Relaxed structures: LiAg2

One point defect at a time was put into LiAg2: Ag vacancy; Li-on-Ag antisite; O interstitial. The perfect cell has 27 atoms. Its lattice was held, and the atoms relaxed.

LiAg2 (P-3m1), relaxed in PBE (VASP):
{"group": "P-3m1", "cell": {"a": 2.906, "c": 6.953}, "sites": [["Ag", "2d", "1/3", "2/3", 0.6796], ["Li", "1a", 0, 0, 0]]}

A neutral Ag vacancy in LiAg2 (P-3m1), 27-atom cell, relaxed in PBE (VASP):
{"group": "R3m", "cell": {"a": 8.717, "c": 20.858}, "sites": [["Ag", "3a", 0, 0, 0.3376], ["Ag", "3a", 0, 0, 0.6715], ["Ag", "9b", 0.1102, 0.2204, 0.886], ["Ag", "9b", 0.1106, 0.5553, 0.2189], ["Ag", "9b", 0.1108, 0.2215, 0.2172], ["Ag", "18c", 0.0005, 0.3303, 0.0039], ["Li", "9b", 0.2213, 0.1107, 0.4452], ["Li", "9b", 0.2214, 0.4427, 0.7763], ["Li", "9b", 0.2219, 0.4439, 0.4442]]}

A neutral Li-on-Ag antisite in LiAg2 (P-3m1), 27-atom cell, relaxed in PBE (VASP):
{"group": "R3m", "cell": {"a": 8.717, "c": 20.858}, "sites": [["Ag", "3a", 0, 0, 0.3383], ["Ag", "3a", 0, 0, 0.6715], ["Ag", "9b", 0.1106, 0.5553, 0.2192], ["Ag", "9b", 0.1106, 0.5553, 0.5512], ["Ag", "9b", 0.1109, 0.2219, 0.2183], ["Ag", "18c", 0.0004, 0.3303, 0.0048], ["Li", "3a", 0, 0, 0.9921], ["Li", "9b", 0.221, 0.4421, 0.7783], ["Li", "9b", 0.2218, 0.4437, 0.4442], ["Li", "9b", 0.2221, 0.4443, 0.1119]]}

A neutral O interstitial in LiAg2 (P-3m1), 27-atom cell, relaxed in PBE (VASP):
{"group": "C2/m", "cell": {"a": 14.788, "b": 8.717, "c": 8.583, "beta": 124.21}, "sites": [["Ag", "4i", 0.0032, 0, 0.3273], ["Ag", "4i", 0.1607, 0.5, 0.9844], ["Ag", "4i", 0.1677, 0.5, 0.6482], ["Ag", "8j", 0.0023, 0.3241, 0.3357], ["Ag", "8j", 0.1664, 0.1633, 0.0089], ["Ag", "8j", 0.1757, 0.163, 0.6691], ["Li", "2a", 0, 0, 0], ["Li", "4g", 0, 0.2991, 0], ["Li", "4i", 0.1247, 0.5, 0.2538], ["Li", "8j", 0.1735, 0.1598, 0.3517], ["O", "2b", 0, 0.5, 0]]}
